Relaxed structures: Nb3Si

In Nb3Si, one Nb atom in 24 was replaced by Co, Ni or Re. All runs used one cell of 32 atoms, in which the atoms and the lattice relaxed.

Nb3Si (Pm-3n), relaxed in SCAN+rVV10 (VASP):
{"group": "Pm-3n", "cell": {"a": 5.082}, "sites": [["Nb", "6d", 0, 0.25, 0.5], ["Si", "2a", 0, 0, 0]]}

Co substituting for Nb in Nb3Si (Pm-3n), 1 in 24, relaxed in r2SCAN (our DFT code):
{"group": "I-4m2", "cell": {"a": 10.149, "c": 10.138}, "sites": [["Co", "2d", 0, 0.5, 0.75], ["Nb", "2a", 0, 0, 0], ["Nb", "2b", 0, 0, 0.5], ["Nb", "2c", 0, 0.5, 0.25], ["Nb", "4e", 0, 0, 0.2484], ["Nb", "4f", 0, 0.5, 0.5072], ["Nb", "16j", 0.1238, 0.2509, 0.6268], ["Nb", "16j", 0.1261, 0.251, 0.124], ["Si", "8i", 0, 0.249, 0.8774], ["Si", "8i", 0, 0.2509, 0.3755]]}

Co substituting for Nb in Nb3Si (Pm-3n), 1 in 24, relaxed in PBEsol (our DFT code):
{"group": "I-4m2", "cell": {"a": 10.079, "c": 10.064}, "sites": [["Co", "2d", 0, 0.5, 0.75], ["Nb", "2a", 0, 0, 0], ["Nb", "2b", 0, 0, 0.5], ["Nb", "2c", 0, 0.5, 0.25], ["Nb", "4e", 0, 0, 0.2486], ["Nb", "4f", 0, 0.5, 0.5064], ["Nb", "16j", 0.1237, 0.2511, 0.627], ["Nb", "16j", 0.1258, 0.251, 0.124], ["Si", "8i", 0, 0.2492, 0.8771], ["Si", "8i", 0, 0.2506, 0.3755]]}

Co substituting for Nb in Nb3Si (Pm-3n), 1 in 24, relaxed in r2SCAN+rVV10 (our DFT code):
{"group": "I-4m2", "cell": {"a": 10.126, "c": 10.117}, "sites": [["Co", "2d", 0, 0.5, 0.75], ["Nb", "2a", 0, 0, 0], ["Nb", "2b", 0, 0, 0.5], ["Nb", "2c", 0, 0.5, 0.25], ["Nb", "4e", 0, 0, 0.2483], ["Nb", "4f", 0, 0.5, 0.5071], ["Nb", "16j", 0.1237, 0.2509, 0.6269], ["Nb", "16j", 0.1261, 0.251, 0.124], ["Si", "8i", 0, 0.2493, 0.8772], ["Si", "8i", 0, 0.2508, 0.3756]]}

Co substituting for Nb in Nb3Si (Pm-3n), 1 in 24, relaxed in SCAN+rVV10 (VASP):
{"group": "I-4m2", "cell": {"a": 10.117, "c": 10.102}, "sites": [["Co", "2d", 0, 0.5, 0.75], ["Nb", "2a", 0, 0, 0], ["Nb", "2b", 0, 0, 0.5], ["Nb", "2c", 0, 0.5, 0.25], ["Nb", "4e", 0, 0, 0.2483], ["Nb", "4f", 0, 0.5, 0.5073], ["Nb", "16j", 0.1238, 0.2509, 0.6269], ["Nb", "16j", 0.126, 0.251, 0.1239], ["Si", "8i", 0, 0.2494, 0.8769], ["Si", "8i", 0, 0.2507, 0.3756]]}

Co substituting for Nb in Nb3Si (Pm-3n), 1 in 24, relaxed in HSE06 (our DFT code):
{"group": "I-4m2", "cell": {"a": 10.119, "c": 10.09}, "sites": [["Co", "2d", 0, 0.5, 0.75], ["Nb", "2a", 0, 0, 0], ["Nb", "2b", 0, 0, 0.5], ["Nb", "2c", 0, 0.5, 0.25], ["Nb", "4e", 0, 0, 0.2473], ["Nb", "4f", 0, 0.5, 0.5086], ["Nb", "16j", 0.1242, 0.2502, 0.6265], ["Nb", "16j", 0.1272, 0.2513, 0.124], ["Si", "8i", 0, 0.2489, 0.8779], ["Si", "8i", 0, 0.2511, 0.3755]]}

Ni substituting for Nb in Nb3Si (Pm-3n), 1 in 24, relaxed in r2SCAN (our DFT code):
{"group": "I-4m2", "cell": {"a": 10.152, "c": 10.155}, "sites": [["Nb", "2a", 0, 0, 0], ["Nb", "2b", 0, 0, 0.5], ["Nb", "2c", 0, 0.5, 0.25], ["Nb", "4e", 0, 0, 0.2484], ["Nb", "4f", 0, 0.5, 0.5031], ["Nb", "16j", 0.1235, 0.251, 0.6262], ["Nb", "16j", 0.1263, 0.2506, 0.1244], ["Ni", "2d", 0, 0.5, 0.75], ["Si", "8i", 0, 0.2473, 0.8785], ["Si", "8i", 0, 0.2498, 0.3756]]}

Ni substituting for Nb in Nb3Si (Pm-3n), 1 in 24, relaxed in PBEsol (our DFT code):
{"group": "I-4m2", "cell": {"a": 10.081, "c": 10.083}, "sites": [["Nb", "2a", 0, 0, 0], ["Nb", "2b", 0, 0, 0.5], ["Nb", "2c", 0, 0.5, 0.25], ["Nb", "4e", 0, 0, 0.2486], ["Nb", "4f", 0, 0.5, 0.5026], ["Nb", "16j", 0.1234, 0.2512, 0.6264], ["Nb", "16j", 0.126, 0.2506, 0.1244], ["Ni", "2d", 0, 0.5, 0.75], ["Si", "8i", 0, 0.2475, 0.8783], ["Si", "8i", 0, 0.2496, 0.3755]]}

Ni substituting for Nb in Nb3Si (Pm-3n), 1 in 24, relaxed in r2SCAN+rVV10 (our DFT code):
{"group": "I-4m2", "cell": {"a": 10.128, "c": 10.134}, "sites": [["Nb", "2a", 0, 0, 0], ["Nb", "2b", 0, 0, 0.5], ["Nb", "2c", 0, 0.5, 0.25], ["Nb", "4e", 0, 0, 0.2484], ["Nb", "4f", 0, 0.5, 0.5031], ["Nb", "16j", 0.1235, 0.251, 0.6263], ["Nb", "16j", 0.1262, 0.2506, 0.1244], ["Ni", "2d", 0, 0.5, 0.75], ["Si", "8i", 0, 0.2476, 0.8783], ["Si", "8i", 0, 0.2497, 0.3756]]}

Ni substituting for Nb in Nb3Si (Pm-3n), 1 in 24, relaxed in SCAN+rVV10 (VASP):
{"group": "I-4m2", "cell": {"a": 10.119, "c": 10.117}, "sites": [["Nb", "2a", 0, 0, 0], ["Nb", "2b", 0, 0, 0.5], ["Nb", "2c", 0, 0.5, 0.25], ["Nb", "4e", 0, 0, 0.2483], ["Nb", "4f", 0, 0.5, 0.5034], ["Nb", "16j", 0.1236, 0.251, 0.6263], ["Nb", "16j", 0.1262, 0.2506, 0.1244], ["Ni", "2d", 0, 0.5, 0.75], ["Si", "8i", 0, 0.2479, 0.878], ["Si", "8i", 0, 0.2497, 0.3757]]}

Ni substituting for Nb in Nb3Si (Pm-3n), 1 in 24, relaxed in HSE06 (our DFT code):
{"group": "I-4m2", "cell": {"a": 10.121, "c": 10.113}, "sites": [["Nb", "2a", 0, 0, 0], ["Nb", "2b", 0, 0, 0.5], ["Nb", "2c", 0, 0.5, 0.25], ["Nb", "4e", 0, 0, 0.2475], ["Nb", "4f", 0, 0.5, 0.503], ["Nb", "16j", 0.1239, 0.2502, 0.6257], ["Nb", "16j", 0.1271, 0.2509, 0.1245], ["Ni", "2d", 0, 0.5, 0.75], ["Si", "8i", 0, 0.247, 0.879], ["Si", "8i", 0, 0.2497, 0.3758]]}

Re substituting for Nb in Nb3Si (Pm-3n), 1 in 24, relaxed in r2SCAN (our DFT code):
{"group": "I-4m2", "cell": {"a": 10.151, "c": 10.198}, "sites": [["Nb", "2a", 0, 0, 0], ["Nb", "2b", 0, 0, 0.5], ["Nb", "2c", 0, 0.5, 0.25], ["Nb", "4e", 0, 0, 0.2485], ["Nb", "4f", 0, 0.5, 0.5023], ["Nb", "16j", 0.1231, 0.2512, 0.6269], ["Nb", "16j", 0.1257, 0.2504, 0.1241], ["Re", "2d", 0, 0.5, 0.75], ["Si", "8i", 0, 0.2508, 0.3751], ["Si", "8i", 0, 0.2527, 0.8756]]}

Re substituting for Nb in Nb3Si (Pm-3n), 1 in 24, relaxed in PBEsol (our DFT code):
{"group": "I-4m2", "cell": {"a": 10.084, "c": 10.116}, "sites": [["Nb", "2a", 0, 0, 0], ["Nb", "2b", 0, 0, 0.5], ["Nb", "2c", 0, 0.5, 0.25], ["Nb", "4e", 0, 0, 0.249], ["Nb", "4f", 0, 0.5, 0.5018], ["Nb", "16j", 0.1235, 0.2512, 0.6268], ["Nb", "16j", 0.1257, 0.2503, 0.1243], ["Re", "2d", 0, 0.5, 0.75], ["Si", "8i", 0, 0.2507, 0.3752], ["Si", "8i", 0, 0.2524, 0.8755]]}

Re substituting for Nb in Nb3Si (Pm-3n), 1 in 24, relaxed in r2SCAN+rVV10 (our DFT code):
{"group": "I-4m2", "cell": {"a": 10.128, "c": 10.174}, "sites": [["Nb", "2a", 0, 0, 0], ["Nb", "2b", 0, 0, 0.5], ["Nb", "2c", 0, 0.5, 0.25], ["Nb", "4e", 0, 0, 0.2485], ["Nb", "4f", 0, 0.5, 0.5022], ["Nb", "16j", 0.1231, 0.2512, 0.6269], ["Nb", "16j", 0.1257, 0.2504, 0.1241], ["Re", "2d", 0, 0.5, 0.75], ["Si", "8i", 0, 0.2508, 0.3751], ["Si", "8i", 0, 0.2527, 0.8756]]}

Re substituting for Nb in Nb3Si (Pm-3n), 1 in 24, relaxed in SCAN+rVV10 (VASP):
{"group": "I-4m2", "cell": {"a": 10.118, "c": 10.159}, "sites": [["Nb", "2a", 0, 0, 0], ["Nb", "2b", 0, 0, 0.5], ["Nb", "2c", 0, 0.5, 0.25], ["Nb", "4e", 0, 0, 0.2486], ["Nb", "4f", 0, 0.5, 0.5028], ["Nb", "16j", 0.1231, 0.2513, 0.6271], ["Nb", "16j", 0.1257, 0.2504, 0.124], ["Re", "2d", 0, 0.5, 0.75], ["Si", "8i", 0, 0.2508, 0.3752], ["Si", "8i", 0, 0.2524, 0.8756]]}
